Crystal record: Sc2N (P-3m1)

Sc2N was modelled from Sc2O (P-3m1) by replacing O by N.

Method
Structure relaxed by r2SCAN in our DFT code. Relaxed separately: the hybrid HSE06 (our DFT code) and PBEsol (our DFT code).

Computing times, on virtual CPUs of a shared AMD EPYC server
Method | k-points | One run
r2SCAN (our DFT code) | 13×13×7 | 33 s on 1 CPU
r2SCAN (VASP) | 13×13×7 | not given
PBEsol (our DFT code) | 13×13×7 | 18 s on 1 CPU
rMS-RPBEl (VASP) | 13×13×7 | not given
LAK (VASP) | 13×13×7 | not given
HSE06 (our DFT code) | 11×11×6 | 28 s on 2 CPUs
RPA@r2SCAN (VASP) | n/a | not given
One run is the wall time to compute the 3-atom cell from scratch, at fixed geometry with those k-points, plus any analysis of its bands, orbitals and charges, which differs between methods. The RPA's time for a cell covers about twenty starts of its program, on the primitive cell and several k-meshes, which count as one run.

HSE06 tends to make a metal's bands too wide and its moments too large, so a GGA is often nearer to measurement. The density of states is a broadened average over interpolated bands, and can be 20% or more from the value at the Fermi level itself.

Structure
data_Sc2N
_symmetry_space_group_name_H-M 'P-3m1'
_symmetry_Int_Tables_number 164
_cell_length_a 3.226
_cell_length_b 3.226
_cell_length_c 5.391
_cell_angle_alpha 90
_cell_angle_beta 90
_cell_angle_gamma 120
loop_
_atom_site_label
_atom_site_fract_x
_atom_site_fract_y
_atom_site_fract_z
N1 0 0 0
Sc1 0.3333 0.6667 0.2259

Properties
Formation energy (eV/atom): r2SCAN gives −1.406, HSE06 gives −1.333, PBEsol gives −1.359
Volume per atom (Å³): r2SCAN gives 16.20, HSE06 gives 16.10, PBEsol gives 15.79
Bulk modulus (GPa): PBEsol gives 101
Density of states at E_F (states/eV per atom): r2SCAN gives 0.90, HSE06 gives 0.67, PBEsol gives 0.96
Shear modulus (GPa): PBEsol gives 31
Highest phonon at Γ (cm⁻¹): r2SCAN gives 452, HSE06 gives 454, PBEsol gives 471

It has no band gap in r2SCAN, and the states at the Fermi level are mainly Sc d. It has none in HSE06 either. The machine-learned potential SevenNet-l3i5 disagrees on the shear modulus, giving 50 GPa.

Stability
At 0 K, r2SCAN finds no imaginary vibration at the zone centre, though HSE06 finds almost no stiffness against one strain. The RPA's numerical error is about 5 meV per atom in a crystal with a clear gap and 15 in one without, or at times three times that, so it doesn't resolve smaller differences. In RPA@r2SCAN (VASP), at the r2SCAN geometry, this crystal's formation energy from the elements is −1.298 eV/atom.